Relaxed structures: BaNiO3

In BaNiO3, one Ba atom in 6 was replaced by Rb, Sr or Cs. All runs used one cell of 30 atoms, in which the atoms and the lattice relaxed.

Rb substituting for Ba in BaNiO3 (P63/mmc), 1 in 6, relaxed in r2SCAN:
{"group": "R32", "cell": {"a": 9.825, "c": 14.355}, "sites": [["Ba", "6c", 0, 0, 0.1641], ["Ba", "9d", 0, 0.3394, 0], ["Ni", "18f", 0.0012, 0.6702, 0.9165], ["O", "9d", 0, 0.816, 0], ["O", "9e", 0, 0.5174, 0.5], ["O", "18f", 0.0035, 0.811, 0.6668], ["O", "18f", 0.0068, 0.5265, 0.835], ["Rb", "3b", 0, 0, 0.5]]}

Rb substituting for Ba in BaNiO3 (P63/mmc), 1 in 6, relaxed in PBEsol:
{"group": "R32", "cell": {"a": 9.72, "c": 14.363}, "sites": [["Ba", "6c", 0, 0, 0.3382], ["Ba", "9e", 0, 0.3404, 0.5], ["Ni", "18f", 0.0016, 0.6709, 0.4165], ["O", "9d", 0, 0.5154, 0], ["O", "9e", 0, 0.8182, 0.5], ["O", "18f", 0.004, 0.8124, 0.1666], ["O", "18f", 0.0074, 0.5255, 0.3353], ["Rb", "3a", 0, 0, 0]]}

Sr substituting for Ba in BaNiO3 (P63/mmc), 1 in 6, relaxed in r2SCAN:
{"group": "R32", "cell": {"a": 9.713, "c": 14.322}, "sites": [["Ba", "6c", 0, 0, 0.1681], ["Ba", "9d", 0, 0.3324, 0], ["Ni", "18f", 0.0013, 0.671, 0.4167], ["O", "9d", 0, 0.8116, 0], ["O", "9e", 0, 0.5233, 0.5], ["O", "18f", 0.0024, 0.8171, 0.3321], ["O", "18f", 0.0078, 0.5207, 0.1674], ["Sr", "3b", 0, 0, 0.5]]}

Sr substituting for Ba in BaNiO3 (P63/mmc), 1 in 6, relaxed in PBEsol:
{"group": "R32", "cell": {"a": 9.605, "c": 14.324}, "sites": [["Ba", "6c", 0, 0, 0.1685], ["Ba", "9d", 0, 0.3323, 0], ["Ni", "18f", 0.0012, 0.671, 0.4166], ["O", "9d", 0, 0.8133, 0], ["O", "9e", 0, 0.5218, 0.5], ["O", "18f", 0.0022, 0.8187, 0.3319], ["O", "18f", 0.008, 0.5191, 0.1674], ["Sr", "3b", 0, 0, 0.5]]}

Cs substituting for Ba in BaNiO3 (P63/mmc), 1 in 6, relaxed in r2SCAN:
{"group": "R32", "cell": {"a": 9.9, "c": 14.382}, "sites": [["Ba", "6c", 0, 0, 0.3381], ["Ba", "9e", 0, 0.3414, 0.5], ["Cs", "3a", 0, 0, 0], ["Ni", "18f", 0.0036, 0.674, 0.4165], ["O", "9d", 0, 0.5147, 0], ["O", "9e", 0, 0.8175, 0.5], ["O", "18f", 0.0061, 0.8096, 0.1659], ["O", "18f", 0.0122, 0.5321, 0.336]]}

Cs substituting for Ba in BaNiO3 (P63/mmc), 1 in 6, relaxed in PBEsol:
{"group": "R32", "cell": {"a": 9.789, "c": 14.388}, "sites": [["Ba", "6c", 0, 0, 0.1585], ["Ba", "9d", 0, 0.343, 0], ["Cs", "3b", 0, 0, 0.5], ["Ni", "18f", 0.0041, 0.6625, 0.5832], ["O", "9d", 0, 0.8198, 0], ["O", "9e", 0, 0.5124, 0.5], ["O", "18f", 0.0066, 0.8111, 0.6655], ["O", "18f", 0.0129, 0.5313, 0.8363]]}
